Relaxed structures: Ga5AlAs4Sb2

In Ga5AlAs4Sb2, one Sb atom in 8 (next to 4 Ga) was replaced by Si, Te or Bi. All runs used one cell of 48 atoms, in which the atoms and the lattice relaxed.

Si substituting for Sb (next to 4 Ga) in Ga5AlAs4Sb2 (P3m1), 1 in 8, relaxed in r2SCAN:
{"group": "P3m1", "cell": {"a": 8.16, "c": 20.334}, "sites": [["Al", "1c", "2/3", "1/3", 0.172], ["Al", "3d", 0.1672, 0.3343, 0.1739], ["As", "1a", 0, 0, 0.2106], ["As", "1a", 0, 0, 0.5475], ["As", "1a", 0, 0, 0.8685], ["As", "1c", "2/3", "1/3", 0.7082], ["As", "3d", 0.0004, 0.5002, 0.8684], ["As", "3d", 0.1669, 0.3338, 0.7075], ["As", "3d", 0.5008, 0.0017, 0.2112], ["As", "3d", 0.5022, 0.0045, 0.5466], ["Ga", "1a", 0, 0, 0.3321], ["Ga", "1a", 0, 0, 0.6684], ["Ga", "1a", 0, 0, 0.9887], ["Ga", "1c", "2/3", "1/3", 0.4988], ["Ga", "1c", "2/3", "1/3", 0.829], ["Ga", "3d", 0.0008, 0.5004, 0.9884], ["Ga", "3d", 0.1667, 0.3334, 0.8284], ["Ga", "3d", 0.1675, 0.3349, 0.5093], ["Ga", "3d", 0.5007, 0.0014, 0.6676], ["Ga", "3d", 0.5122, 0.0244, 0.3333], ["Sb", "1c", "2/3", "1/3", 0.04], ["Sb", "3d", 0.1667, 0.3334, 0.0413], ["Sb", "3d", 0.1693, 0.3387, 0.3792], ["Si", "1c", "2/3", "1/3", 0.3789]]}

Si substituting for Sb (next to 4 Ga) in Ga5AlAs4Sb2 (P3m1), 1 in 8, relaxed in PBEsol:
{"group": "P3m1", "cell": {"a": 8.141, "c": 20.28}, "sites": [["Al", "1c", "2/3", "1/3", 0.1718], ["Al", "3d", 0.1671, 0.3341, 0.174], ["As", "1a", 0, 0, 0.211], ["As", "1a", 0, 0, 0.5471], ["As", "1a", 0, 0, 0.8683], ["As", "1c", "2/3", "1/3", 0.7082], ["As", "3d", 0.0006, 0.5003, 0.8683], ["As", "3d", 0.1669, 0.3338, 0.7073], ["As", "3d", 0.5009, 0.0018, 0.2113], ["As", "3d", 0.5024, 0.0048, 0.5464], ["Ga", "1a", 0, 0, 0.3327], ["Ga", "1a", 0, 0, 0.6682], ["Ga", "1a", 0, 0, 0.9887], ["Ga", "1c", "2/3", "1/3", 0.4989], ["Ga", "1c", "2/3", "1/3", 0.8291], ["Ga", "3d", 0.001, 0.5005, 0.9885], ["Ga", "3d", 0.1667, 0.3334, 0.8284], ["Ga", "3d", 0.1676, 0.3351, 0.5092], ["Ga", "3d", 0.5007, 0.0014, 0.6675], ["Ga", "3d", 0.5125, 0.0249, 0.3332], ["Sb", "1c", "2/3", "1/3", 0.04], ["Sb", "3d", 0.1666, 0.3333, 0.0416], ["Sb", "3d", 0.1698, 0.3397, 0.3792], ["Si", "1c", "2/3", "1/3", 0.3792]]}

Te substituting for Sb (next to 4 Ga) in Ga5AlAs4Sb2 (P3m1), 1 in 8, relaxed in r2SCAN:
{"group": "P3m1", "cell": {"a": 8.244, "c": 20.365}, "sites": [["Al", "1c", "2/3", "1/3", 0.1692], ["Al", "3d", 0.1666, 0.3332, 0.1689], ["As", "1a", 0, 0, 0.2065], ["As", "1a", 0, 0, 0.5496], ["As", "1a", 0, 0, 0.8683], ["As", "1c", "2/3", "1/3", 0.7083], ["As", "3d", 0.0036, 0.5018, 0.5488], ["As", "3d", 0.1666, 0.3333, 0.7088], ["As", "3d", 0.5001, 0.0002, 0.2074], ["As", "3d", 0.5001, 0.0002, 0.8682], ["Ga", "1a", 0, 0, 0.3268], ["Ga", "1a", 0, 0, 0.672], ["Ga", "1a", 0, 0, 0.9889], ["Ga", "1c", "2/3", "1/3", 0.5186], ["Ga", "1c", "2/3", "1/3", 0.8303], ["Ga", "3d", 0.0008, 0.5004, 0.6715], ["Ga", "3d", 0.0114, 0.5057, 0.3277], ["Ga", "3d", 0.166, 0.332, 0.5117], ["Ga", "3d", 0.1666, 0.3333, 0.8307], ["Ga", "3d", 0.5, 0.0001, 0.9887], ["Sb", "1c", "2/3", "1/3", 0.0384], ["Sb", "3d", 0.1645, 0.3289, 0.38], ["Sb", "3d", 0.1668, 0.3336, 0.0383], ["Te", "1c", "2/3", "1/3", 0.3794]]}

Te substituting for Sb (next to 4 Ga) in Ga5AlAs4Sb2 (P3m1), 1 in 8, relaxed in PBEsol:
{"group": "P3m1", "cell": {"a": 8.227, "c": 20.295}, "sites": [["Al", "1c", "2/3", "1/3", 0.1692], ["Al", "3d", 0.1668, 0.3335, 0.169], ["As", "1a", 0, 0, 0.2063], ["As", "1a", 0, 0, 0.5497], ["As", "1a", 0, 0, 0.868], ["As", "1c", "2/3", "1/3", 0.7081], ["As", "3d", 0.0036, 0.5018, 0.5486], ["As", "3d", 0.1667, 0.3334, 0.7086], ["As", "3d", 0.5001, 0.0002, 0.8679], ["As", "3d", 0.5001, 0.0003, 0.2075], ["Ga", "1a", 0, 0, 0.3266], ["Ga", "1a", 0, 0, 0.6722], ["Ga", "1a", 0, 0, 0.9889], ["Ga", "1c", "2/3", "1/3", 0.5181], ["Ga", "1c", "2/3", "1/3", 0.8304], ["Ga", "3d", 0.0006, 0.5003, 0.6715], ["Ga", "3d", 0.0115, 0.5058, 0.328], ["Ga", "3d", 0.1658, 0.3317, 0.5118], ["Ga", "3d", 0.1667, 0.3333, 0.8307], ["Ga", "3d", 0.5, 0.0001, 0.9887], ["Sb", "1c", "2/3", "1/3", 0.0384], ["Sb", "3d", 0.1641, 0.3283, 0.3803], ["Sb", "3d", 0.1669, 0.3337, 0.0383], ["Te", "1c", "2/3", "1/3", 0.3797]]}

Bi substituting for Sb (next to 4 Ga) in Ga5AlAs4Sb2 (P3m1), 1 in 8, relaxed in r2SCAN:
{"group": "P3m1", "cell": {"a": 8.231, "c": 20.375}, "sites": [["Al", "1c", "2/3", "1/3", 0.1705], ["Al", "3d", 0.1665, 0.3329, 0.1698], ["As", "1a", 0, 0, 0.2082], ["As", "1a", 0, 0, 0.5483], ["As", "1a", 0, 0, 0.8686], ["As", "1c", "2/3", "1/3", 0.7086], ["As", "3d", 0.0008, 0.5004, 0.2075], ["As", "3d", 0.0015, 0.5007, 0.5491], ["As", "3d", 0.1665, 0.333, 0.709], ["As", "3d", 0.5001, 0.0002, 0.8686], ["Bi", "1c", "2/3", "1/3", 0.3806], ["Ga", "1a", 0, 0, 0.3293], ["Ga", "1a", 0, 0, 0.67], ["Ga", "1a", 0, 0, 0.989], ["Ga", "1c", "2/3", "1/3", 0.5141], ["Ga", "1c", "2/3", "1/3", 0.8301], ["Ga", "3d", 0.0009, 0.5004, 0.6706], ["Ga", "3d", 0.0048, 0.5024, 0.3281], ["Ga", "3d", 0.1666, 0.3332, 0.8304], ["Ga", "3d", 0.1667, 0.3334, 0.5103], ["Ga", "3d", 0.5001, 0.0003, 0.9891], ["Sb", "1c", "2/3", "1/3", 0.0392], ["Sb", "3d", 0.1666, 0.3332, 0.0387], ["Sb", "3d", 0.1667, 0.3333, 0.3792]]}

Bi substituting for Sb (next to 4 Ga) in Ga5AlAs4Sb2 (P3m1), 1 in 8, relaxed in PBEsol:
{"group": "P3m1", "cell": {"a": 8.217, "c": 20.34}, "sites": [["Al", "1c", "2/3", "1/3", 0.1704], ["Al", "3d", 0.1664, 0.3328, 0.1696], ["As", "1a", 0, 0, 0.2081], ["As", "1a", 0, 0, 0.5487], ["As", "1a", 0, 0, 0.8681], ["As", "1c", "2/3", "1/3", 0.7081], ["As", "3d", 0.0009, 0.5005, 0.2073], ["As", "3d", 0.0018, 0.5009, 0.5496], ["As", "3d", 0.1665, 0.3329, 0.7087], ["As", "3d", 0.5001, 0.0002, 0.8682], ["Bi", "1c", "2/3", "1/3", 0.3814], ["Ga", "1a", 0, 0, 0.3291], ["Ga", "1a", 0, 0, 0.6709], ["Ga", "1a", 0, 0, 0.9884], ["Ga", "1c", "2/3", "1/3", 0.5152], ["Ga", "1c", "2/3", "1/3", 0.8296], ["Ga", "3d", 0.001, 0.5005, 0.6715], ["Ga", "3d", 0.0048, 0.5024, 0.3278], ["Ga", "3d", 0.1666, 0.3332, 0.83], ["Ga", "3d", 0.1666, 0.3333, 0.5109], ["Ga", "3d", 0.5002, 0.0003, 0.9886], ["Sb", "1c", "2/3", "1/3", 0.0391], ["Sb", "3d", 0.1666, 0.3331, 0.0385], ["Sb", "3d", 0.1667, 0.3334, 0.3796]]}
